Relaxed structures: CsRbHgF6

One point defect at a time was put into CsRbHgF6: O interstitial; Li interstitial. The perfect cell has 27 atoms. Its lattice was held, and the atoms relaxed.

A neutral O interstitial in CsRbHgF6 (P3m1), 27-atom cell, relaxed in r2SCAN:
28
Lattice="-6.1852 0 -4.982 3.0926 5.3566 -4.982 3.0926 -5.3566 -4.982" pbc="T T T"
F -1.46 0.891 -12.423
F -1.686 -2.565 -10.369
F -1.5 3.024 -10.405
F 3.102 0.136 -10.328
Cs 0.072 0.087 -9.94
O -3.031 0.789 -9.92
Rb 3.08 -1.873 -8.072
Rb 0.034 3.58 -7.924
Rb -3.014 -1.799 -7.718
F -3.152 3.4 -7.671
F -1.441 -4.405 -7.56
F 0.003 -1.869 -7.647
F -1.577 0.824 -7.636
F 1.669 0.846 -7.505
Hg 0.003 -3.532 -6.479
Hg -3.136 1.854 -6.483
Hg 3.134 2.009 -6.484
F -1.522 2.812 -5.475
F 1.463 2.988 -5.518
F 1.471 -2.655 -5.44
F -1.659 -2.517 -5.369
F 2.989 -0.527 -5.404
F -3.124 0.288 -5.326
Cs -0.065 0.1 -5.094
Cs 3.054 -5.203 -4.997
F 0.067 -1.974 -2.882
F -1.474 0.84 -2.656
F 1.516 0.878 -2.609

A neutral O interstitial in CsRbHgF6 (P3m1), 27-atom cell, relaxed in PBEsol:
28
Lattice="-6.1551 0 -5.0143 3.0775 5.3305 -5.0143 3.0775 -5.3305 -5.0143" pbc="T T T"
F -1.488 0.959 -12.458
F -1.458 3.085 -10.481
F -1.75 -2.498 -10.414
F 3.164 0.018 -10.444
Cs 0.157 -0.009 -10.051
Cs -3.097 -5.151 -9.99
O -2.798 0.862 -9.896
Rb 3.084 -1.725 -7.975
Rb 0.019 3.525 -7.998
F -1.677 0.729 -7.917
Rb -2.932 -1.902 -7.772
F 0.063 -1.824 -7.69
F -3.187 3.506 -7.727
F -1.373 -4.472 -7.649
F 1.639 0.829 -7.459
Hg -3.194 1.835 -6.6
Hg 0.072 -3.549 -6.534
Hg 3.112 2.048 -6.479
F -1.603 2.635 -5.634
F 1.542 -2.62 -5.462
F -3.152 0.137 -5.512
F 1.448 2.957 -5.53
F -1.552 -2.641 -5.441
F 2.841 -0.411 -5.189
Cs -0.15 0.051 -5.18
F -0.05 -1.9 -2.88
F -1.395 0.932 -2.654
F 1.402 1.04 -2.601

A neutral O interstitial in CsRbHgF6 (P3m1), 27-atom cell, relaxed in r2SCAN+D4:
28
Lattice="-6.1674 0 -4.938 3.0837 5.3411 -4.938 3.0837 -5.3411 -4.938" pbc="T T T"
F -1.469 0.896 -12.326
F -1.681 -2.56 -10.269
F -1.486 3.013 -10.309
F 3.094 0.123 -10.229
Cs 0.069 0.08 -9.867
O -3.032 0.791 -9.826
Rb 3.07 -1.858 -7.994
Rb 0.016 3.576 -7.856
Rb -3.004 -1.804 -7.661
F 0.011 -1.856 -7.582
F -1.568 0.822 -7.572
F -3.143 3.4 -7.61
F -1.443 -4.399 -7.505
F 1.654 0.855 -7.452
Hg 0.009 -3.523 -6.416
Hg -3.127 1.841 -6.422
Hg 3.118 2.015 -6.428
F 1.447 2.98 -5.464
F 1.489 -2.641 -5.374
F 2.994 -0.525 -5.36
F -1.519 2.796 -5.416
F -1.643 -2.521 -5.317
F -3.112 0.257 -5.27
Cs -0.06 0.098 -5.056
Cs 3.049 -5.193 -4.949
F 0.061 -1.943 -2.86
F -1.471 0.846 -2.632
F 1.508 0.872 -2.589

A neutral Li interstitial in CsRbHgF6 (P3m1), 27-atom cell, relaxed in r2SCAN:
{"group": "R3", "cell": {"a": 10.713, "c": 14.946}, "sites": [["Cs", "9b", 0.0021, 0.3349, 0.3278], ["F", "9b", 0.0005, 0.1491, 0.4885], ["F", "9b", 0.0006, 0.1629, 0.8258], ["F", "9b", 0.0013, 0.823, 0.6505], ["F", "9b", 0.1508, 0.15, 0.3186], ["F", "9b", 0.1642, 0.4966, 0.8196], ["F", "9b", 0.1668, 0.166, 0.9726], ["Hg", "3a", 0, 0, 0.2232], ["Hg", "3a", 0, 0, 0.5875], ["Hg", "3a", 0, 0, 0.901], ["Li", "3a", 0, 0, 0.4059], ["Rb", "9b", 0.0016, 0.6674, 0.1443]]}

A neutral Li interstitial in CsRbHgF6 (P3m1), 27-atom cell, relaxed in PBEsol:
{"group": "R3", "cell": {"a": 10.661, "c": 15.043}, "sites": [["Cs", "9b", 0.0008, 0.3323, 0.6615], ["F", "9b", 0.0005, 0.1502, 0.4882], ["F", "9b", 0.001, 0.1651, 0.8267], ["F", "9b", 0.0013, 0.8237, 0.6494], ["F", "9b", 0.1513, 0.1509, 0.3183], ["F", "9b", 0.1637, 0.4953, 0.8209], ["F", "9b", 0.1663, 0.6676, 0.6383], ["Hg", "3a", 0, 0, 0.2238], ["Hg", "3a", 0, 0, 0.5855], ["Hg", "3a", 0, 0, 0.9005], ["Li", "3a", 0, 0, 0.4051], ["Rb", "9b", 0.0011, 0.6674, 0.4787]]}

A neutral Li interstitial in CsRbHgF6 (P3m1), 27-atom cell, relaxed in r2SCAN+D4:
{"group": "R3", "cell": {"a": 10.682, "c": 14.814}, "sites": [["Cs", "9b", 0.0025, 0.3348, 0.6607], ["F", "9b", 0.0002, 0.1628, 0.1586], ["F", "9b", 0.0006, 0.1495, 0.822], ["F", "9b", 0.0013, 0.822, 0.9846], ["F", "9b", 0.1515, 0.1505, 0.6516], ["F", "9b", 0.1634, 0.4962, 0.1519], ["F", "9b", 0.1667, 0.6671, 0.9735], ["Hg", "3a", 0, 0, 0.2347], ["Hg", "3a", 0, 0, 0.5557], ["Hg", "3a", 0, 0, 0.922], ["Li", "3a", 0, 0, 0.7394], ["Rb", "9b", 0.0022, 0.6679, 0.4779]]}
